Relaxed structures: Ga3Al3N2P4

The amount of Cd in Ga3Al3N2P4 was varied, by putting it in place of one Al atom (site 3 of 3) in cells of 36 and 24 atoms. In each cell the atoms and the lattice relaxed.

Cd substituting for Al (site 3 of 3) in Ga3Al3N2P4 (Cm), 11.1% Cd, relaxed in LDA (VASP):
36
Lattice="-6.7409 5.3764 0.0669 6.7409 5.3764 -0.0669 2.4495 0 -8.3083" pbc="T T T"
Ga 5.867 3.595 -7.735
Ga -0.855 5.376 -7.712
Ga 5.867 7.158 -7.735
Ga 3.17 1.805 -7.242
Ga 3.14 5.376 -7.223
Ga 3.17 8.948 -7.242
N 4.16 3.596 -6.742
N -2.561 5.376 -6.697
N 4.16 7.157 -6.742
P 0.993 1.854 -6.335
P 0.993 8.899 -6.335
P 0.928 5.376 -6.248
Al 0.489 3.551 -4.902
Cd 7.305 5.376 -4.869
Al 0.489 7.202 -4.902
Ga 4.526 3.623 -4.781
Ga -2.105 5.376 -4.761
Ga 4.526 7.13 -4.781
N -1.225 3.545 -4.105
N 5.262 5.376 -4.072
N -1.225 7.208 -4.105
P 2.463 3.573 -3.707
P 2.463 7.179 -3.707
P -4.035 5.376 -3.544
Al 2.139 5.376 -2.355
Al 2.151 1.792 -2.347
Al 2.151 8.961 -2.347
Al -1.062 3.572 -2.18
Al 5.618 5.376 -2.212
Al -1.062 7.18 -2.18
P 0.129 1.774 -1.285
P 0.111 5.376 -1.277
P 0.129 8.979 -1.285
P 3.754 5.376 -0.779
P -2.944 3.563 -0.731
P -2.944 7.19 -0.731

Cd substituting for Al (site 3 of 3) in Ga3Al3N2P4 (Cm), 16.7% Cd, relaxed in LDA (VASP):
24
Lattice="-6.7831 1.772 0.0835 0.0108 7.128 0.0223 2.4734 -3.5858 -8.3485" pbc="T T T"
Ga -0.857 -1.812 -7.728
Ga -0.862 1.754 -7.675
Ga -3.574 -0.05 -7.193
Ga -3.557 3.55 -7.186
N -2.575 1.746 -6.682
N -2.545 5.321 -6.685
P 1.005 -1.899 -6.384
P 1.019 1.878 -6.355
Cd 0.555 -0.027 -4.871
Al 0.492 3.558 -4.862
Ga -2.183 1.727 -4.721
Ga -2.196 5.348 -4.716
N -1.229 3.564 -4.087
N -1.46 -0.042 -4.025
P -4.28 5.32 -3.652
P -4.135 1.82 -3.546
Al -4.616 7.111 -2.298
Al -1.124 -0.023 -2.158
Al -4.629 3.584 -2.234
Al -1.061 3.556 -2.159
P 0.119 1.756 -1.276
P 0.154 5.34 -1.278
P -2.955 3.582 -0.71
P -3.002 7.108 -0.712
